Monoclinic CaIn2TeS3 from first principles

CaIn2TeS3 was modelled from CaAl2Te4 (I422) by replacing Al by In, then replacing 75% of the Te by S in an ordered pattern.

HSE06: hybrid DFT (VASP), gave the structure
r2SCAN: meta-GGA DFT (VASP), relaxed for itself
PET-MAD-S 1.6+D3(BJ): machine-learned potential, relaxed for itself

Computing times, on virtual CPUs of a shared AMD EPYC server
Method | k-points | One run
HSE06 (VASP) | 3×3×3 | 9.7 min on 16 CPUs
r2SCAN (VASP) | 5×5×5 | 6 min on 2 CPUs
PET-MAD-S 1.6+D3(BJ) | n/a | under 1 s on 1 CPU
One run is the wall time to compute the 7-atom cell from scratch, at fixed geometry with those k-points, plus any analysis of its bands, orbitals and charges, which differs between methods. Semilocal runs correct the energies, forces and stresses of HSE06 (VASP) for a coarse k-mesh, and a single run's time leaves them out.

Spin-orbit coupling is left out of the properties listed below, though the crystal holds Te. The formation energy's elemental references include the S8 molecule. The HSE06 k-mesh is coarse, which can put its gap about 0.05 eV off.

The crystal is monoclinic (C2). Its primitive cell in extended XYZ format, in Å:
7
Lattice="-6.2348 -0.2786 0 2.7946 -5.3408 0 1.7201 2.8097 5.8593" pbc="T T T"
In -2.103 1.183 3.05
In 2.103 -1.183 3.05
Ca -1.72 -2.81 5.382
S -3.117 -0.139 4.923
S -0.257 -1.843 3.105
S 3.052 -3.498 3.105
Te -3.117 -0.139 0.822

Property | Method and value
Band gap (eV) | HSE06 gives 2.67, r2SCAN gives 1.98
Formation energy (eV/atom) | HSE06 gives −0.948, r2SCAN gives −1.036, PET-MAD-S 1.6+D3(BJ) gives −1.102
Volume per atom (Å³) | HSE06 gives 28.52, r2SCAN gives 28.22, PET-MAD-S 1.6+D3(BJ) gives 26.88
Harmonic-mean electron mass (m_e) | r2SCAN gives 0.424
Harmonic-mean hole mass (m_e) | r2SCAN gives 1.07

In HSE06 the gap is indirect.

At 0 K, PET-MAD-S 1.6+D3(BJ) finds almost no stiffness against one strain.